Relaxed structures: Ba2CuO2Cl

In Ba2CuO2Cl, every Cl atom was replaced by Br or I. Each began in the structure of Ba2CuO2Cl, and the atoms and the lattice relaxed within its symmetry.

Ba2CuO2Br (R-3m), relaxed in PBEsol (VASP):
{"group": "R-3m", "cell": {"a": 4.254, "c": 29.003}, "sites": [["Ba", "6c", 0, 0, 0.2519], ["Br", "3a", 0, 0, 0], ["Cu", "3b", 0, 0, 0.5], ["O", "6c", 0, 0, 0.4383]]}

Ba2CuO2Br (R-3m), held on the lattice of Ba2CuO2Cl, relaxed in PBEsol (VASP):
{"group": "R-3m", "cell": {"a": 4.232, "c": 28.122}, "sites": [["Ba", "6c", 0, 0, 0.2527], ["Br", "3a", 0, 0, 0], ["Cu", "3b", 0, 0, 0.5], ["O", "6c", 0, 0, 0.4367]]}
